Computed properties of V5Cu (Cmmm)

V5Cu was built from V5Rh (Cmmm) by replacing Rh by Cu.

Method
The geometry is from r2SCAN (our DFT code, 500 eV cutoff) under symmetry constraints. Values from the hybrid HSE06 (our DFT code), PBEsol (our DFT code) and the machine-learned potential MACE-MPA-0 follow a separate relaxation.

Computing times, on virtual CPUs of a shared AMD EPYC server
Method | k-points | One run
r2SCAN (our DFT code) | 10×10×9 | 47 s on 1 CPU
PBEsol (our DFT code) | 10×10×9 | 33 s on 1 CPU
MVS (VASP) | 10×10×9 | not given
r2SCAN+SOC (our DFT code) | 10×10×9 | 90 s on 2 CPUs
HSE06 (our DFT code) | 8×8×7 | 48 s on 4 CPUs
HISS (our DFT code) | 8×8×7 | 58 s on 4 CPUs
MACE-MPA-0 | n/a | under 1 s on 1 CPU
One run is the wall time to compute the 6-atom cell from scratch, at fixed geometry with those k-points, plus any analysis of its bands, orbitals and charges, which differs between methods.

HSE06 tends to make a metal's bands too wide and its moments too large, so a GGA is often nearer to measurement. The density of states is a broadened average over interpolated bands, and can be 20% or more from the value at the Fermi level itself.

Properties
Formation energy (eV/atom): r2SCAN gives 0.073, HSE06 gives 0.099, PBEsol gives 0.074, MACE-MPA-0 gives 0.076
Volume per atom (Å³): r2SCAN gives 13.00, HSE06 gives 12.90, PBEsol gives 12.74, MACE-MPA-0 gives 13.09
Bulk modulus (GPa): HSE06 gives 193, PBEsol gives 193, MACE-MPA-0 gives 144
Density of states at E_F (states/eV per atom): r2SCAN gives 1.01, HSE06 gives 0.68, PBEsol gives 1.03
Shear modulus (GPa): HSE06 gives 44, PBEsol gives 57, MACE-MPA-0 gives 46
Debye temperature from elasticity (K): HSE06 gives 365, PBEsol gives 412, MACE-MPA-0 gives 373

It has no band gap in r2SCAN, and the states at the Fermi level are mainly V d. It has none in HSE06 or HISS either.

Stability
At 0 K, r2SCAN finds no imaginary vibration at the zone centre. In r2SCAN it is unstable against its elements.

Structure
data_V5Cu
_symmetry_space_group_name_H-M 'Cmmm'
_symmetry_Int_Tables_number 65
_cell_length_a 4.182
_cell_length_b 9.061
_cell_length_c 4.118
_cell_angle_alpha 90
_cell_angle_beta 90
_cell_angle_gamma 90
loop_
_atom_site_label
_atom_site_fract_x
_atom_site_fract_y
_atom_site_fract_z
V1 0 0 0
V2 0 0.3281 0
V3 0 0.1662 0.5
Cu1 0 0.5 0.5